Computed properties of Ba3SrAsBiO (Imm2)

Ba3SrAsBiO was built from Sr4PBiO (I4mm) by replacing P by As, then replacing 75% of the Sr by Ba in an ordered pattern.

HSE06: hybrid DFT (our DFT code), gave the structure
r2SCAN: meta-GGA DFT (our DFT code), relaxed for itself
SevenNet-l3i5: machine-learned potential, relaxed for itself

Computing times, on virtual CPUs of a shared AMD EPYC server
Method | k-points | One run
HSE06 (our DFT code) | 5×5×5 | 60 s on 4 CPUs
r2SCAN (our DFT code) | 6×6×6 | 1.7 min on 1 CPU
r2SCAN+D3(BJ)-ATM (our DFT code) | 6×6×6 | 54 s on 1 CPU
HISS (our DFT code) | 3×3×3 | 64 s on 1 CPU
SevenNet-l3i5 | n/a | under 1 s on 1 CPU
One run is the wall time to compute the 7-atom cell from scratch, at fixed geometry with those k-points, plus any analysis of its bands, orbitals and charges, which differs between methods. Semilocal runs correct the energies, forces and stresses of HSE06 (our DFT code) and HISS (our DFT code) for a coarse k-mesh, and a single run's time leaves them out.

Spin-orbit coupling is left out of the properties listed below, though the crystal holds Bi.

The crystal is orthorhombic (Imm2). Its primitive cell in POSCAR format:
Ba3SrAsBiO
1.0
0 -5.1251 0
-5.0708 0 0
2.5354 -2.5625 -9.1372
O As Ba Sr Bi
1 1 3 1 1
Direct
0.1421 0.8579 0.7158
0.5349 0.4651 0.9303
0.0011 0.9989 0.9978
0.3532 0.6468 0.2935
0.6621 0.8379 0.6758
0.1567 0.3433 0.6865
0.802 0.198 0.396

At 0 K, HSE06 finds no imaginary vibration at the zone centre, though SevenNet-l3i5 finds a vibration that is very soft or unstable. Its HSE06 energy of mixing from Sr4AsBiO and Ba4AsBiO in the I4mm structure is −11 meV/atom.

Property | HSE06 | r2SCAN | SevenNet-l3i5
Band gap (eV) | 1.03 | 0.81 | n/a
Formation energy (eV/atom) | −1.659 | −1.770 | −1.517
Volume per atom (Å³) | 33.92 | 34.06 | 35.25
Bulk modulus (GPa) | n/a | n/a | 24
Harmonic-mean electron mass (m_e) | n/a | 0.238 | n/a
Harmonic-mean hole mass (m_e) | n/a | 0.29 | n/a

In HSE06 the gap is direct. PBEsol in our DFT code disagrees on the band gap, giving 0.38 eV. WC in the program Quantum ESPRESSO disagrees on the band gap, giving 0.41 eV.